Relaxed structures: Mg2SnGeO6

Biaxial strain was applied to Mg2SnGeO6 in the (11-20) plane. Positive strain is tensile. The atoms and the rest of the lattice relaxed, so that the only stress is the imposed one.

Mg2SnGeO6 (R3), relaxed in PBE+D3(BJ) (SIESTA):
{"group": "R3", "cell": {"a": 5.202, "c": 13.755}, "sites": [["Ge", "3a", 0, 0, 0.502], ["Mg", "3a", 0, 0, 0.2903], ["Mg", "3a", 0, 0, 0.794], ["O", "9b", 0.0355, 0.3439, 0.5647], ["O", "9b", 0.046, 0.6678, 0.07], ["Sn", "3a", 0, 0, 0.0069]]}

Mg2SnGeO6 (R3), -2% biaxial strain in the (11-20) plane, relaxed in PBE (VASP):
10
Lattice="3.9059 -2.6782 2.6163 0.4233 -5.3613 -0.0107 3.9127 -2.6881 -2.6366" pbc="T T T"
O 4.538 -6.16 -1.713
O 2.312 -5.128 -0.751
O 4.331 -3.563 -0.798
Mg 6.543 -8.497 -0.017
Ge 4.121 -5.381 -0.023
Mg 2.402 -3.104 -0.012
Sn 0.031 -0.062 0.009
O 5.849 -5.156 0.691
O 3.594 -6.882 0.978
O 3.345 -4.313 1.496

Mg2SnGeO6 (R3), -2% biaxial strain in the (11-20) plane, relaxed in PBE+D3(BJ) (SIESTA):
10
Lattice="3.9005 -2.6611 2.6275 0.4029 -5.3551 -0.01 3.9067 -2.6702 -2.6465" pbc="T T T"
O 4.519 -6.13 -1.734
O 2.303 -5.093 -0.773
O 4.321 -3.531 -0.775
Mg 6.518 -8.466 -0.016
Ge 4.119 -5.377 -0.021
Mg 2.388 -3.087 -0.013
Sn 0.053 -0.091 0.01
O 5.843 -5.115 0.71
O 3.553 -6.867 0.991
O 3.306 -4.303 1.493

Mg2SnGeO6 (R3), -1% biaxial strain in the (11-20) plane, relaxed in PBE (VASP):
10
Lattice="3.9475 -2.7081 2.6032 0.4277 -5.416 -0.0053 3.9508 -2.7129 -2.6132" pbc="T T T"
O 4.581 -6.223 -1.692
O 4.374 -3.602 -0.787
O 2.334 -5.176 -0.737
Mg 6.609 -8.593 -0.008
Ge 4.165 -5.43 -0.011
Mg 2.425 -3.144 -0.006
Sn 0.034 -0.055 0.004
O 5.907 -5.205 0.693
O 3.632 -6.95 0.977
O 3.383 -4.359 1.499

Mg2SnGeO6 (R3), -1% biaxial strain in the (11-20) plane, relaxed in PBE+D3(BJ) (SIESTA):
10
Lattice="3.9417 -2.6906 2.614 0.4071 -5.4098 -0.005 3.9452 -2.6951 -2.6241" pbc="T T T"
O 4.562 -6.193 -1.716
O 2.326 -5.141 -0.759
O 4.363 -3.57 -0.765
Mg 6.586 -8.562 -0.009
Ge 4.162 -5.426 -0.011
Mg 2.409 -3.126 -0.007
Sn 0.055 -0.083 0.005
O 5.901 -5.165 0.709
O 3.591 -6.935 0.989
O 3.344 -4.349 1.495

Mg2SnGeO6 (R3), +1% biaxial strain in the (11-20) plane, relaxed in PBE (VASP):
10
Lattice="4.0305 -2.7676 2.577 0.4363 -5.5255 0.0052 4.0274 -2.763 -2.5672" pbc="T T T"
O 4.667 -6.348 -1.651
O 4.459 -3.678 -0.766
O 2.376 -5.271 -0.711
Mg 6.742 -8.785 0.009
Ge 4.255 -5.529 0.011
Mg 2.469 -3.227 0.005
Sn 0.04 -0.041 -0.005
O 6.024 -5.305 0.696
O 3.708 -7.088 0.977
O 3.461 -4.45 1.501

Mg2SnGeO6 (R3), +1% biaxial strain in the (11-20) plane, relaxed in PBE+D3(BJ) (SIESTA):
10
Lattice="4.0245 -2.7493 2.5873 0.4153 -5.5191 0.0047 4.0218 -2.7452 -2.5786" pbc="T T T"
O 4.647 -6.317 -1.678
O 2.369 -5.238 -0.731
O 4.447 -3.647 -0.743
Mg 6.718 -8.754 0.008
Ge 4.251 -5.523 0.011
Mg 2.454 -3.206 0.005
Sn 0.061 -0.068 -0.005
O 6.018 -5.263 0.71
O 3.667 -7.073 0.985
O 3.421 -4.44 1.5

Mg2SnGeO6 (R3), +2% biaxial strain in the (11-20) plane, relaxed in PBE (VASP):
10
Lattice="4.0718 -2.7972 2.5639 0.4406 -5.5802 0.0104 4.0658 -2.7881 -2.5446" pbc="T T T"
O 4.71 -6.41 -1.631
O 4.501 -3.716 -0.756
O 2.396 -5.318 -0.7
Mg 6.807 -8.881 0.017
Ge 4.302 -5.578 0.023
Mg 2.491 -3.27 0.01
Sn 0.044 -0.034 -0.01
O 6.082 -5.354 0.699
O 3.746 -7.156 0.978
O 3.499 -4.496 1.502

Mg2SnGeO6 (R3), +2% biaxial strain in the (11-20) plane, relaxed in PBE+D3(BJ) (SIESTA):
10
Lattice="4.0657 -2.7786 2.5736 0.4194 -5.5737 0.0095 4.0602 -2.7703 -2.5558" pbc="T T T"
O 4.689 -6.378 -1.659
O 2.389 -5.285 -0.719
O 4.489 -3.683 -0.732
Mg 6.783 -8.848 0.015
Ge 4.298 -5.573 0.022
Mg 2.475 -3.25 0.011
Sn 0.065 -0.062 -0.011
O 6.075 -5.313 0.71
O 3.706 -7.142 0.983
O 3.46 -4.486 1.501

Mg2SnGeO6 (R3), +2% biaxial strain in the (11-20) plane, other dimensions held, relaxed in PBE (VASP):
10
Lattice="4.0688 -2.7927 2.5898 0.4406 -5.5802 0 4.0688 -2.7927 -2.5898" pbc="T T T"
O 4.709 -6.414 -1.666
O 4.499 -3.717 -0.782
O 2.397 -5.324 -0.718
Mg 6.809 -8.873 -0.003
Ge 4.3 -5.584 0.004
Mg 2.495 -3.265 0
Sn 0.041 -0.04 -0.007
O 6.081 -5.356 0.688
O 3.746 -7.152 0.98
O 3.5 -4.489 1.504

Mg2SnGeO6 (R3), +2% biaxial strain in the (11-20) plane, other dimensions held, relaxed in PBE+D3(BJ) (SIESTA):
10
Lattice="4.063 -2.7744 2.6008 0.4194 -5.5737 0 4.063 -2.7744 -2.6008" pbc="T T T"
O 4.689 -6.383 -1.693
O 4.488 -3.685 -0.758
O 2.39 -5.291 -0.737
Mg 6.783 -8.84 -0.002
Ge 4.296 -5.579 0.005
Mg 2.48 -3.245 0.001
Sn 0.062 -0.067 -0.007
O 6.075 -5.314 0.701
O 3.706 -7.138 0.987
O 3.462 -4.479 1.504
